Relaxed structures: In5AlP4As2

In In5AlP4As2, every P atom was replaced by N or Sb. Each began in the structure of In5AlP4As2, and the atoms and the lattice relaxed within its symmetry.

In5AlN4As2 (Cm), relaxed in PBEsol:
{"group": "Cm", "cell": {"a": 6.413, "b": 11.234, "c": 6.443, "beta": 109.79}, "sites": [["Al", "2a", 0.2018, 0, 0.4658], ["As", "4b", 0.0555, 0.1569, 0.6236], ["In", "2a", 0.1573, 0.5, 0.99], ["In", "4b", 0.1399, 0.3542, 0.4763], ["In", "4b", 0.1756, 0.1684, 0.0435], ["N", "2a", 0.0106, 0.5, 0.6117], ["N", "2a", 0.0556, 0, 0.1547], ["N", "4b", 0.0413, 0.3395, 0.1205]]}
